Computed properties of Bi2Sb2TeS5 (Cm)

This crystal was modelled from BiSbTe3 (R3m; itself made from Sb2Te3 by substitution) by replacing 83.3% of the Te by S in an ordered pattern.

How was it computed?
PBE+D3(BJ): plane-wave DFT (VASP), gave the structure

Computing times, on virtual CPUs of a shared server
Method | k-points | One run
PBE+D3(BJ) (VASP) | 6×4×6 | 2.6 min on 2 CPUs
One run is the wall time to compute the 10-atom cell from scratch, at fixed geometry with those k-points, plus any analysis of its bands, orbitals and charges, which differs between methods.

Spin-orbit coupling is left out of the properties listed below, though the crystal holds Bi and Te. The formation energy's elemental references include the S8 molecule.

Where are the atoms?
The crystal is monoclinic (Cm). Its primitive cell in POSCAR format:
Bi2Sb2TeS5
1.0
2.0052 3.4732 0
6.0035 -3.4661 0.0126
-2.0179 -1.1504 -9.3538
Sb S Te Bi
2 5 1 2
Direct
0.4075 0.7959 0.815
0.9044 0.3088 0.8088
0.1761 0.3931 0.3521
0.6759 0.8924 0.3517
0.8325 0.6076 0.6649
0.5013 0.5023 0.0027
0.9989 0.997 0.9978
0.309 0.104 0.618
0.0967 0.699 0.1935
0.5978 0.2 0.1955

Bi has 6 S at 2.74 to 2.97 Å.

What does the calculation predict?
Property | PBE+D3(BJ)
Band gap (eV) | 0.31
Formation energy (eV/atom) | −0.370
Volume per atom (Å³) | 26.00
Harmonic-mean electron mass (m_e) | 0.605
Harmonic-mean hole mass (m_e) | 0.60

In PBE+D3(BJ) the gap is direct in this ordered cell. Local-orbital PBE+D3 in the program GPAW disagrees on the harmonic-mean hole mass, giving 0.40 m_e.

What is known of its stability?
Its PBE+D3(BJ) energy of mixing from BiSbTe3 and BiSbS3 in the R3m structure is −8 meV/atom.